Sn5Si7 (Cm)

The starting structure is that of Si (Fd-3m), with 5/12 of the Si replaced by Sn in one ordered arrangement.

The geometry is from r2SCAN (our DFT code, 500 eV cutoff) under symmetry constraints. Values from PBEsol (our DFT code) and the machine-learned potential SevenNet-l3i5 follow a separate relaxation.

Computing times, on virtual CPUs of a shared Intel Xeon (Granite Rapids) server
Method | k-points | One run
r2SCAN (our DFT code) | 8×4×8 | 2.4 min on 6 CPUs
r2SCAN (VASP) | 8×4×8 | not given
PBEsol (our DFT code) | 8×4×8 | 1.9 min on 4 CPUs
r2SCAN (our DFT code, second run) | 8×4×8 | 1.8 min on 4 CPUs
SevenNet-l3i5 | n/a | under 1 s on 1 CPU
One run is the wall time to compute the 12-atom cell from scratch, at fixed geometry with those k-points, plus any analysis of its bands, orbitals and charges, which differs between methods.

The density of states is a broadened average over interpolated bands, and can be 20% or more from the value at the Fermi level itself. The hardness isn't simulated, but is estimated as 0.151 times the shear modulus, by Teter's empirical rule. In tests on known covalent crystals, that was typically within 20% of the measured hardness, and at times 50% off. It leaves out the hardening of real samples by alloying, dopants and other defects.

Property | r2SCAN | PBEsol | SevenNet-l3i5
Formation energy (eV/atom) | 0.147 | 0.134 | 0.158
Bulk modulus (GPa) | n/a | 65 | 56
Vickers hardness estimate (GPa) | n/a | 5.8 | 4.1
Density of states within 0.4 eV of E_F (states/eV per atom) | 0.06 | 0.10 | n/a
Shear modulus (GPa) | n/a | 38 | 27

At 0 K, SevenNet-l3i5 finds no imaginary vibration in a supercell of 24 atoms. In r2SCAN it is unstable against its elements.

The crystal is monoclinic (Cm). Its primitive cell in extended XYZ format, in Å:
12
Lattice="0 4.1582 0 -1.9149 0 8.1507 9.1167 -2.0791 0.005" pbc="T T T"
Si 2.074 0 4.611
Si 6.225 2.079 5.763
Si 7.394 2.079 1.726
Si 8.632 0 1.955
Si 3.779 0 2.963
Si 1.396 2.079 0.522
Si 2.663 0 0.831
Sn 2.644 0 7.159
Sn 4.391 2.079 7.553
Sn 0.599 2.079 4.283
Sn -1.423 2.079 6.214
Sn 5.314 2.079 3.316